Relaxed structures: SnSi5Ge6

In SnSi5Ge6, one Ge atom in 18 (site 3 of 3) was replaced by P or Sb. All runs used one cell of 36 atoms, in which the atoms and the lattice relaxed.

SnSi5Ge6 (P31m), relaxed in PBE:
{"group": "P31m", "cell": {"a": 6.947, "c": 6.611}, "sites": [["Ge", "1a", 0, 0, 0.5285], ["Ge", "2b", "1/3", "2/3", 0.495], ["Ge", "3c", 0, 0.3583, 0.9933], ["Si", "2b", "1/3", "2/3", 0.1244], ["Si", "3c", 0, 0.3394, 0.6254], ["Sn", "1a", 0, 0, 0.1266]]}

P substituting for Ge (site 3 of 3) in SnSi5Ge6 (P31m), 1 in 18, relaxed in PBE:
{"group": "R3m", "cell": {"a": 12.06, "c": 19.673}, "sites": [["Ge", "3a", 0, 0, 0.5097], ["Ge", "3a", 0, 0, 0.8434], ["Ge", "9b", 0.2133, 0.4266, 0.6662], ["Ge", "9b", 0.2141, 0.4282, 0.3314], ["Ge", "9b", 0.2143, 0.4286, 0.9967], ["Ge", "18c", 0.0001, 0.3344, 0.8317], ["P", "3a", 0, 0, 0.1782], ["Si", "9b", 0.2204, 0.4408, 0.2082], ["Si", "9b", 0.2207, 0.4414, 0.5425], ["Si", "9b", 0.2218, 0.4436, 0.8732], ["Si", "18c", 0.0004, 0.3324, 0.3744], ["Sn", "3a", 0, 0, 0.0437], ["Sn", "3a", 0, 0, 0.3749], ["Sn", "3a", 0, 0, 0.7089]]}

Sb substituting for Ge (site 3 of 3) in SnSi5Ge6 (P31m), 1 in 18, relaxed in PBE:
{"group": "R3m", "cell": {"a": 12.139, "c": 19.808}, "sites": [["Ge", "3a", 0, 0, 0.5093], ["Ge", "3a", 0, 0, 0.8435], ["Ge", "9b", 0.2119, 0.4237, 0.6642], ["Ge", "9b", 0.2129, 0.4258, 0.9995], ["Ge", "9b", 0.214, 0.428, 0.3314], ["Ge", "18c", 0.001, 0.3365, 0.165], ["Sb", "3a", 0, 0, 0.1766], ["Si", "9b", 0.2121, 0.4242, 0.8768], ["Si", "9b", 0.2199, 0.4397, 0.5414], ["Si", "9b", 0.2203, 0.4405, 0.2083], ["Si", "18c", 0.0009, 0.334, 0.375], ["Sn", "3a", 0, 0, 0.0327], ["Sn", "3a", 0, 0, 0.3741], ["Sn", "3a", 0, 0, 0.7087]]}
